Crystal record: Eu2IrIn8 (P4/mmm)

The starting structure is that of La2RhIn8 (P4/mmm), with La replaced by Eu, and Rh replaced by Ir.

Method
VASP relaxed the atoms and the lattice in PBE+U, with PBE PAW potentials (In_d, Eu, Ir), a 520 eV cutoff, Gaussian smearing of 0.1 eV, U = 6 eV on Eu f and 4×4×2 k-points along the computed cell's own vectors. The spins are collinear and spin–orbit coupling is left out, so no moment has an orbital part. An atom's moment is the part within a sphere round it, so the atoms' moments needn't add up to the cell's. In a test, a search of spin orders like the one below ended with antiparallel spins for three in four known antiferromagnets, and with parallel ones for seven in eight ferromagnets.

Computing times, on virtual CPUs of a shared server
Method | k-points | Work | Runs | Total CPU time
PBE+U (VASP) | 4×4×2 | 1 cell of 22 atoms, relaxed | 10 | 60 h
A total includes any relaxation, mostly from another method's geometry, and further runs for band edges, spin states, other properties or references, whose cells and meshes can differ.

The PBE+U formation energy is against the pure elements, each relaxed by the same method, and has no fitted corrections. In a test on known compounds, such values lay typically 0.05 eV per atom from measured enthalpies, and over 0.18 in one case of ten. It doesn't show whether the crystal is stable against other compounds.

Results
Net spin moment of the 22-atom cell: PBE+U gives 0.00 μB
Formation energy: PBE+U gives −0.343 eV/atom
Volume: PBE+U gives 25.73 Å³ per atom

In PBE+U the state given has antiparallel spins that cancel, and no gap or one of under 0.1 eV. Its spins started with sizes of 7 μB on Eu. The cell was doubled to hold this order. The crystal was first relaxed from a start with parallel spins, and two other patterns of signs were then tried at that geometry. The lower lay 6 meV per atom of Eu below the first state, so it was relaxed in its turn and is the one given. The first had parallel spins, with a net moment of 28.42 μB for this cell. So small a difference leaves the true order open. The relaxation kept the symmetry of the atoms and their starting spins. Any distortions of under 0.02 Å were then averaged out.

Structure
The crystal is tetragonal (P4/mmm). Its 22-atom cell in extended XYZ format, in Å:
22
Lattice="-4.7522 -4.7522 0 -4.7522 4.7522 0 0 0 -12.5327" pbc="T T T"
In -7.128 0 -6.266
In -4.752 -2.376 -6.266
In -7.128 0 -11.039
In -4.752 -2.376 -11.039
In -7.128 0 -1.494
In -4.752 -2.376 -1.494
In -2.376 -2.376 -8.723
In -2.376 -2.376 -3.81
In -2.376 0 -6.266
In -4.752 2.376 -6.266
In -2.376 0 -11.039
In -4.752 2.376 -11.039
In -2.376 0 -1.494
In -4.752 2.376 -1.494
In -2.376 2.376 -8.723
In -2.376 2.376 -3.81
Eu 0 0 -8.713
Eu 0 0 -3.82
Eu -4.752 0 -8.713
Eu -4.752 0 -3.82
Ir 0 0 0
Ir -4.752 0 0

Spin moments in μB, in the same order of atoms:
PBE+U: 0.00 0.00 0.00 0.00 0.00 0.00 0.00 0.00 0.00 0.00 0.00 0.00 0.00 0.00 0.00 0.00 6.73 −6.73 −6.73 6.73 0.00 0.00